Relaxed structures: Ca2CoC

In Ca2CoC, one Ca atom in 12 was replaced by Ti, Sr or Ba. All runs used one cell of 24 atoms, in which the atoms and the lattice relaxed.

Ca2CoC (I-42d), relaxed in r2SCAN:
{"group": "I-42d", "cell": {"a": 9.902, "c": 3.585}, "sites": [["C", "4b", 0, 0, 0.5], ["Ca", "8d", 0.0472, 0.75, 0.625], ["Co", "4a", 0, 0, 0]]}

Ca2CoC (I-42d), relaxed in PBEsol:
{"group": "I-42d", "cell": {"a": 9.757, "c": 3.581}, "sites": [["C", "4b", 0, 0, 0.5], ["Ca", "8d", 0.0529, 0.75, 0.625], ["Co", "4a", 0, 0, 0]]}

Ca2CoC (I-42d), relaxed in HSE06:
{"group": "I-42d", "cell": {"a": 9.933, "c": 3.575}, "sites": [["C", "4b", 0, 0, 0.5], ["Ca", "8d", 0.0443, 0.75, 0.625], ["Co", "4a", 0, 0, 0]]}

Ti substituting for Ca in Ca2CoC (I-42d), 1 in 12, relaxed in r2SCAN:
{"group": "C2", "cell": {"a": 14.194, "b": 9.856, "c": 9.528, "beta": 131.05}, "sites": [["C", "4c", 0.0431, 0.1218, 0.8173], ["C", "4c", 0.1239, 0.6202, 0.8801], ["C", "4c", 0.2108, 0.6299, 0.4672], ["Ca", "2b", 0, 0.16, 0.5], ["Ca", "4c", 0.0763, 0.8722, 0.7912], ["Ca", "4c", 0.0855, 0.3709, 0.8991], ["Ca", "4c", 0.1621, 0.6962, 0.1661], ["Ca", "4c", 0.1686, 0.5647, 0.6728], ["Ca", "4c", 0.2496, 0.8838, 0.5619], ["Co", "4c", 0.0434, 0.6189, 0.2895], ["Co", "4c", 0.1248, 0.1304, 0.3387], ["Co", "4c", 0.2089, 0.1183, 0.9592], ["Ti", "2a", 0, 0.0849, 0]]}

Ti substituting for Ca in Ca2CoC (I-42d), 1 in 12, relaxed in PBEsol:
{"group": "C2", "cell": {"a": 14.037, "b": 9.715, "c": 9.406, "beta": 130.36}, "sites": [["C", "4c", 0.0424, 0.1221, 0.8168], ["C", "4c", 0.1243, 0.6211, 0.8799], ["C", "4c", 0.2101, 0.6287, 0.4646], ["Ca", "2b", 0, 0.1634, 0.5], ["Ca", "4c", 0.0747, 0.8729, 0.7853], ["Ca", "4c", 0.0864, 0.372, 0.9036], ["Ca", "4c", 0.1621, 0.7007, 0.1651], ["Ca", "4c", 0.1681, 0.5608, 0.6711], ["Ca", "4c", 0.2488, 0.3821, 0.431], ["Co", "4c", 0.0429, 0.6185, 0.2883], ["Co", "4c", 0.1259, 0.1275, 0.3424], ["Co", "4c", 0.2086, 0.1195, 0.9617], ["Ti", "2a", 0, 0.0852, 0]]}

Ti substituting for Ca in Ca2CoC (I-42d), 1 in 12, relaxed in HSE06:
{"group": "C2", "cell": {"a": 14.037, "b": 9.842, "c": 9.557, "beta": 130.41}, "sites": [["C", "4c", 0.0407, 0.1223, 0.818], ["C", "4c", 0.1267, 0.6258, 0.8778], ["C", "4c", 0.2082, 0.6215, 0.4566], ["Ca", "2b", 0, 0.1605, 0.5], ["Ca", "4c", 0.0721, 0.8765, 0.7843], ["Ca", "4c", 0.0878, 0.3763, 0.8971], ["Ca", "4c", 0.1638, 0.6959, 0.1633], ["Ca", "4c", 0.1687, 0.5648, 0.6671], ["Ca", "4c", 0.2425, 0.3717, 0.4259], ["Co", "4c", 0.0411, 0.6211, 0.283], ["Co", "4c", 0.128, 0.1173, 0.3533], ["Co", "4c", 0.2071, 0.1252, 0.9709], ["Ti", "2a", 0, 0.1028, 0]]}

Sr substituting for Ca in Ca2CoC (I-42d), 1 in 12, relaxed in r2SCAN:
{"group": "C2", "cell": {"a": 14.622, "b": 9.905, "c": 10.026, "beta": 132.6}, "sites": [["C", "4c", 0.0429, 0.1244, 0.8002], ["C", "4c", 0.1242, 0.6235, 0.8757], ["C", "4c", 0.2094, 0.6257, 0.4608], ["Ca", "2a", 0, 0.0706, 0], ["Ca", "4c", 0.083, 0.8741, 0.7891], ["Ca", "4c", 0.0851, 0.3744, 0.89], ["Ca", "4c", 0.1641, 0.6695, 0.1647], ["Ca", "4c", 0.1676, 0.5836, 0.6686], ["Ca", "4c", 0.2499, 0.8766, 0.5447], ["Co", "4c", 0.0425, 0.6227, 0.2917], ["Co", "4c", 0.1243, 0.1255, 0.3654], ["Co", "4c", 0.2095, 0.1241, 0.9606], ["Sr", "2b", 0, 0.1811, 0.5]]}

Sr substituting for Ca in Ca2CoC (I-42d), 1 in 12, relaxed in PBEsol:
{"group": "C2", "cell": {"a": 14.501, "b": 9.764, "c": 9.88, "beta": 132.17}, "sites": [["C", "4c", 0.0428, 0.1242, 0.7998], ["C", "4c", 0.1242, 0.6235, 0.8757], ["C", "4c", 0.2093, 0.6257, 0.4607], ["Ca", "2a", 0, 0.0659, 0], ["Ca", "4c", 0.0827, 0.8743, 0.7835], ["Ca", "4c", 0.0854, 0.3742, 0.8946], ["Ca", "4c", 0.1642, 0.6741, 0.1649], ["Ca", "4c", 0.1678, 0.5791, 0.6689], ["Ca", "4c", 0.2499, 0.3766, 0.4506], ["Co", "4c", 0.0425, 0.6226, 0.2918], ["Co", "4c", 0.1244, 0.1252, 0.3655], ["Co", "4c", 0.2094, 0.1239, 0.9601], ["Sr", "2b", 0, 0.1874, 0.5]]}

Sr substituting for Ca in Ca2CoC (I-42d), 1 in 12, relaxed in HSE06:
{"group": "C2", "cell": {"a": 14.606, "b": 9.932, "c": 10.054, "beta": 132.72}, "sites": [["C", "4c", 0.0429, 0.1246, 0.8], ["C", "4c", 0.1244, 0.6235, 0.8756], ["C", "4c", 0.2095, 0.6257, 0.4611], ["Ca", "2a", 0, 0.0738, 0], ["Ca", "4c", 0.0829, 0.874, 0.7917], ["Ca", "4c", 0.0849, 0.3746, 0.8872], ["Ca", "4c", 0.1638, 0.6668, 0.1645], ["Ca", "4c", 0.1672, 0.5862, 0.6682], ["Ca", "4c", 0.25, 0.8766, 0.5426], ["Co", "4c", 0.0426, 0.623, 0.2917], ["Co", "4c", 0.1244, 0.1257, 0.366], ["Co", "4c", 0.2096, 0.1241, 0.9613], ["Sr", "2b", 0, 0.1769, 0.5]]}

Ba substituting for Ca in Ca2CoC (I-42d), 1 in 12, relaxed in r2SCAN:
{"group": "C2", "cell": {"a": 14.532, "b": 9.887, "c": 10.114, "beta": 132.22}, "sites": [["Ba", "2b", 0, 0.1979, 0.5], ["C", "4c", 0.0462, 0.1227, 0.809], ["C", "4c", 0.1212, 0.6205, 0.8715], ["C", "4c", 0.2126, 0.6272, 0.4622], ["Ca", "2a", 0, 0.0631, 0], ["Ca", "4c", 0.0819, 0.8731, 0.7878], ["Ca", "4c", 0.0872, 0.3725, 0.9], ["Ca", "4c", 0.1628, 0.6661, 0.1613], ["Ca", "4c", 0.1691, 0.592, 0.6685], ["Ca", "4c", 0.2498, 0.8786, 0.545], ["Co", "4c", 0.0455, 0.6198, 0.2942], ["Co", "4c", 0.1213, 0.1264, 0.359], ["Co", "4c", 0.2126, 0.1206, 0.9675]]}

Ba substituting for Ca in Ca2CoC (I-42d), 1 in 12, relaxed in PBEsol:
{"group": "C2", "cell": {"a": 14.419, "b": 9.756, "c": 9.957, "beta": 131.83}, "sites": [["Ba", "2b", 0, 0.2032, 0.5], ["C", "4c", 0.0458, 0.1222, 0.8079], ["C", "4c", 0.1216, 0.6207, 0.8719], ["C", "4c", 0.212, 0.6276, 0.4611], ["Ca", "2a", 0, 0.0593, 0], ["Ca", "4c", 0.0814, 0.8732, 0.7818], ["Ca", "4c", 0.0876, 0.3724, 0.9028], ["Ca", "4c", 0.1632, 0.6712, 0.1615], ["Ca", "4c", 0.1692, 0.5866, 0.6682], ["Ca", "4c", 0.2498, 0.3786, 0.4511], ["Co", "4c", 0.0451, 0.6202, 0.2934], ["Co", "4c", 0.1216, 0.1263, 0.3606], ["Co", "4c", 0.2121, 0.1198, 0.9672]]}

Ba substituting for Ca in Ca2CoC (I-42d), 1 in 12, relaxed in HSE06:
{"group": "C2", "cell": {"a": 14.517, "b": 9.911, "c": 10.14, "beta": 132.33}, "sites": [["Ba", "2b", 0, 0.1929, 0.5], ["C", "4c", 0.0461, 0.1231, 0.8084], ["C", "4c", 0.1217, 0.6203, 0.872], ["C", "4c", 0.2124, 0.6271, 0.4629], ["Ca", "2a", 0, 0.0659, 0], ["Ca", "4c", 0.0814, 0.8729, 0.7895], ["Ca", "4c", 0.0872, 0.3727, 0.8984], ["Ca", "4c", 0.1621, 0.6641, 0.1612], ["Ca", "4c", 0.1685, 0.5943, 0.6681], ["Ca", "4c", 0.2498, 0.3787, 0.456], ["Co", "4c", 0.0454, 0.62, 0.2943], ["Co", "4c", 0.1217, 0.1267, 0.3598], ["Co", "4c", 0.2125, 0.1207, 0.9676]]}
